Computed properties of Ge6TeS5 (Cm)

Ge6TeS5 was modelled from GeTe (R3m) by replacing 83.3% of the Te by Se in an ordered pattern, then replacing Se by S.

We optimised the atoms and lattice with plane-wave PBEsol in GPAW, keeping the symmetry.

Computing times, on virtual CPUs of a shared Intel Xeon server
Method | k-points | One run
PBEsol (GPAW) | 5×5×4 | 3.7 min on 2 CPUs
PBE0 (VASP) | 3×3×2 | not given
One run is the wall time to compute the 12-atom cell from scratch, at fixed geometry with those k-points, plus any analysis of its bands, orbitals and charges, which differs between methods.

Spin-orbit coupling is left out of the properties listed below, though the crystal holds Te. The formation energy's elemental references include the S8 molecule.

data_Ge6TeS5
_symmetry_space_group_name_H-M 'Cm'
_symmetry_Int_Tables_number 8
_cell_length_a 6.864
_cell_length_b 11.497
_cell_length_c 6.629
_cell_angle_alpha 90
_cell_angle_beta 108.93
_cell_angle_gamma 90
loop_
_atom_site_label
_atom_site_fract_x
_atom_site_fract_y
_atom_site_fract_z
Ge1 0.9889 0 0.0004
Ge2 0.0023 0.32 0.011
Ge3 0.4834 0.3314 0.4986
Ge4 0.5054 0 0.4725
Te1 0.281 0 0.7587
S1 0.2885 0.3345 0.7638
S2 0.2887 0.1619 0.2577
S3 0.788 0 0.2694

Ge has 5 S at 2.52 to 3.02 and 1 Te at 2.78 to 2.94 Å.

Band gap (eV): PBEsol gives 0.25
Formation energy (eV/atom): PBEsol gives −0.242
Volume per atom (Å³): PBEsol gives 20.62

The PBEsol gap is so narrow that the bands may be crossed or inverted. Local-orbital rev-vdW-DF2 in the program CP2K disagrees on the volume per atom, giving 22.79 Å³. The machine-learned potential PET-MAD-S 1.6 has no result, as it relaxes the crystal to another structure.